Relaxed structures: LiAuH2S2

Hydrostatic pressure was applied to LiAuH2S2. The atoms and the lattice relaxed at each pressure.

LiAuH2S2 (Pm), unstable to distortion according to a learned potential, relaxed in PBEsol (GPAW) (doubtful):
{"group": "Pm", "cell": {"a": 4.568, "b": 4.277, "c": 4.808, "beta": 94.45}, "sites": [["Au", "1b", 0.9454, 0.5, 0.0957], ["H", "1a", 0.0834, 0, 0.4482], ["H", "1b", 0.21, 0.5, 0.5299], ["Li", "1a", 0.6131, 0, 0.7984], ["S", "1a", 0.8028, 0, 0.3289], ["S", "1b", 0.3453, 0.5, 0.7988]]}

LiAuH2S2 (Pm), unstable to distortion according to a learned potential, relaxed in optB86b-vdW (VASP):
{"group": "Pm", "cell": {"a": 4.715, "b": 4.25, "c": 4.823, "beta": 94.12}, "sites": [["Au", "1b", 0.961, 0.5, 0.0877], ["H", "1a", 0.0633, 0, 0.4478], ["H", "1b", 0.2209, 0.5, 0.5333], ["Li", "1a", 0.612, 0, 0.8019], ["S", "1a", 0.7927, 0, 0.3311], ["S", "1b", 0.3502, 0.5, 0.7982]]}

LiAuH2S2 (Pm), at 3 GPa, relaxed in PBEsol (GPAW) (doubtful):
{"group": "Pm", "cell": {"a": 4.3, "b": 4.259, "c": 4.676, "beta": 94.76}, "sites": [["Au", "1b", 0.9316, 0.5, 0.0963], ["H", "1a", 0.0979, 0, 0.4585], ["H", "1b", 0.2125, 0.5, 0.5063], ["Li", "1a", 0.6116, 0, 0.8101], ["S", "1a", 0.7978, 0, 0.3392], ["S", "1b", 0.3487, 0.5, 0.7896]]}

LiAuH2S2 (Pm), at 6 GPa, relaxed in PBEsol (GPAW):
{"group": "Pm", "cell": {"a": 3.346, "b": 4.093, "c": 5.614, "beta": 91.1}, "sites": [["Au", "1b", 0.9472, 0.5, 0.1214], ["H", "1a", 0.1969, 0, 0.4232], ["H", "1b", 0.0027, 0.5, 0.5815], ["Li", "1a", 0.7381, 0, 0.7886], ["S", "1a", 0.8108, 0, 0.3322], ["S", "1b", 0.3043, 0.5, 0.7531]]}

LiAuH2S2 (Pm), at 9 GPa, relaxed in PBEsol (GPAW):
{"group": "Pm", "cell": {"a": 3.276, "b": 4.067, "c": 5.511, "beta": 91.04}, "sites": [["Au", "1b", 0.9483, 0.5, 0.122], ["H", "1a", 0.1959, 0, 0.4285], ["H", "1b", 0.9974, 0.5, 0.5756], ["Li", "1a", 0.7464, 0, 0.7933], ["S", "1a", 0.8022, 0, 0.333], ["S", "1b", 0.3099, 0.5, 0.7475]]}

LiAuH2S2 (Pm), at 12 GPa, relaxed in PBEsol (GPAW):
{"group": "Pm", "cell": {"a": 3.224, "b": 4.035, "c": 5.434, "beta": 90.97}, "sites": [["Au", "1b", 0.9518, 0.5, 0.1217], ["H", "1a", 0.1909, 0, 0.4339], ["H", "1b", 0.9958, 0.5, 0.5709], ["Li", "1a", 0.7529, 0, 0.7963], ["S", "1a", 0.7923, 0, 0.3339], ["S", "1b", 0.3162, 0.5, 0.7432]]}

LiAuH2S2 (Pm), at 12 GPa, relaxed in optB86b-vdW (VASP):
{"group": "Pm", "cell": {"a": 3.283, "b": 3.96, "c": 5.543, "beta": 91.84}, "sites": [["Au", "1b", 0.9701, 0.5, 0.114], ["H", "1a", 0.1618, 0, 0.4385], ["H", "1b", 0.0119, 0.5, 0.5755], ["Li", "1a", 0.7565, 0, 0.7907], ["S", "1a", 0.7786, 0, 0.3343], ["S", "1b", 0.3211, 0.5, 0.7469]]}
